Relaxed structures: HfZrSi2

Films of HfZrSi2 with (010) faces were cut to different thicknesses. Each has the bulk's composition, and bare surfaces. Indices refer to the conventional cell of the ordered crystal (P21/m). The in-plane lattice was held at the bulk's, and all atoms relaxed.

The (010) surface of HfZrSi2 (P21/m), 3.8 Å film, relaxed in PBE (VASP):
8
Lattice="6.9569 -0.0025 0 -0.0143 5.2841 0 0 0 14.9004" pbc="T T F"
Si 3.702 0.544 6.386
Si 0.281 2.111 6.396
Zr 4.697 3.24 6.595
Hf 1.225 4.681 6.726
Hf 5.718 0.6 8.174
Zr 2.246 2.042 8.306
Si 6.662 3.171 8.505
Si 3.241 4.737 8.514

The (010) surface of HfZrSi2 (P21/m), 5.7 Å film, relaxed in PBE (VASP):
12
Lattice="6.9569 -0.0025 0 -0.0143 5.2841 0 0 0 16.8008" pbc="T T F"
Si 3.749 0.545 6.413
Si 0.276 2.098 6.406
Zr 4.704 3.214 6.614
Hf 1.211 4.716 6.706
Hf 5.736 0.632 8.4
Zr 2.252 2.007 8.4
Si 6.654 3.353 8.4
Si 3.222 4.553 8.4
Hf 1.211 4.716 10.095
Zr 4.704 3.214 10.187
Si 3.749 0.545 10.388
Si 0.276 2.098 10.395

The (010) surface of HfZrSi2 (P21/m), 7.6 Å film, relaxed in PBE (VASP):
16
Lattice="6.9569 -0.0025 0 -0.0143 5.2841 0 0 0 18.7012" pbc="T T F"
Si 3.707 0.548 6.443
Si 0.239 2.11 6.439
Zr 4.67 3.24 6.648
Hf 1.182 4.708 6.701
Hf 5.716 0.649 8.348
Zr 2.23 1.996 8.363
Si 6.649 3.371 8.423
Si 3.17 4.56 8.424
Si 3.773 0.722 10.277
Si 0.294 1.911 10.278
Zr 4.713 3.286 10.338
Hf 1.227 4.633 10.353
Hf 5.761 0.574 12.001
Zr 2.273 2.042 12.053
Si 6.703 3.171 12.262
Si 3.235 4.733 12.258
